Cubic BaSrAgBi from first principles

The starting structure is a calculated one from the Alexandria database (agm001354133).

How was it computed?
We optimised the atoms and lattice with plane-wave HSE06 in our DFT code, keeping the symmetry. We then ran GAM (VASP) on the result. For comparison we relaxed it with the machine-learned potential PET-OMat-S and PBEsol (our DFT code).

Computing times, on virtual CPUs of a shared AMD EPYC server
Method | k-points | One run
HSE06 (our DFT code) | 6×6×6 | 72 s on 2 CPUs
PBEsol (our DFT code) | 6×6×6 | 17 s on 1 CPU
r2SCAN (our DFT code) | 6×6×6 | 31 s on 1 CPU
GAM (VASP) | 6×6×6 | not given
r2SCAN+SOC (our DFT code) | 6×6×6 | 36 s on 1 CPU
HSEsol (our DFT code) | 4×4×4 | 58 s on 1 CPU
PET-OMat-S | n/a | under 1 s on 1 CPU
One run is the wall time to compute the 4-atom cell from scratch, at fixed geometry with those k-points, plus any analysis of its bands, orbitals and charges, which differs between methods.

Spin-orbit coupling is left out of the properties listed below, though the crystal holds Bi. GAM is a nonseparable gradient functional of the Minnesota family, made for molecules, including those with transition metals. GAM typically makes a semiconductor's gap 0.7 eV too narrow.

What does the calculation predict?
Property | Method and value
Band gap (eV) | HSE06 gives 0.25, PBEsol gives 0.00, GAM gives 0.00
Formation energy (eV/atom) | HSE06 gives −0.725, PET-OMat-S gives −0.636, PBEsol gives −0.645
Volume per atom (Å³) | HSE06 gives 35.24, PET-OMat-S gives 35.86, PBEsol gives 33.19
Bulk modulus (GPa) | PET-OMat-S gives 28, PBEsol gives 33
Shear modulus (GPa) | PET-OMat-S gives 16, PBEsol gives 19
Debye temperature from elasticity (K) | PET-OMat-S gives 160, PBEsol gives 174
Highest TO phonon at Γ (cm⁻¹) | PET-OMat-S gives 93, PBEsol gives 99

What is known of its stability?
At 0 K, PBEsol finds no imaginary vibration at the zone centre.

Where are the atoms?
The crystal is cubic (F-43m). Its primitive cell in JSON:
{"lattice_angstrom": [[0.0, 4.1308, 4.1308], [4.1308, 0.0, 4.1308], [4.1308, 4.1308, 0.0]], "species": ["Sr", "Ag", "Ba", "Bi"], "fractional": [[0.5, 0.5, 0.5], [0.75, 0.75, 0.75], [0.0, 0.0, 0.0], [0.25, 0.25, 0.25]]}